Computed properties of Ag2LaRh (Cmcm)

Ag2LaRh was derived from Mg2LaRh (Cmcm) by replacing Mg by Ag.

How was it computed?
We optimised the atoms and lattice with plane-wave PBEsol in Quantum ESPRESSO, keeping the symmetry.

Computing times, on virtual CPUs of a shared Intel Xeon server
Method | k-points | One run
PBEsol (Quantum ESPRESSO) | 10×10×4 | 7.8 min on 16 CPUs
PBEsol+DMFT (w2dynamics) | 8×8×4 | not given
One run is the wall time to compute the 8-atom cell from scratch, at fixed geometry with those k-points, plus any analysis of its bands, orbitals and charges, which differs between methods. DMFT's k-points and times are for primitive cells, which can have fewer atoms, and one run covers its bands and all the iterations of its loop.

The cell's proportions changed by 22% as it relaxed. The density of states is a broadened average over interpolated bands, and can be 20% or more from the value at the Fermi level itself.

Where are the atoms?
data_Ag2LaRh
_symmetry_space_group_name_H-M 'Cmcm'
_symmetry_Int_Tables_number 63
_cell_length_a 4.472
_cell_length_b 9.553
_cell_length_c 7.662
_cell_angle_alpha 90
_cell_angle_beta 90
_cell_angle_gamma 90
loop_
_atom_site_label
_atom_site_fract_x
_atom_site_fract_y
_atom_site_fract_z
Ag1 0 0.6441 0.0538
Rh1 0 0.206 0.25
La1 0 0.0629 0.75

What does the calculation predict?
Property | PBEsol
Formation energy (eV/atom) | −0.291
Volume per atom (Å³) | 20.46
Density of states at E_F (states/eV per atom) | 0.58

It has no band gap in PBEsol. The machine-learned potential PET-MAD-S 1.6 has no result, as it relaxes the crystal to another structure. Dynamical mean-field theory (PBEsol+DMFT in w2dynamics; U = 4.5 eV and J = 0.67 eV on Rh d; no 4f states) describes the paramagnet at 600 K. Such results depend on U and J. The paramagnet is a Fermi liquid. It has a mass enhancement of 1.1 and no large unscreened d moment.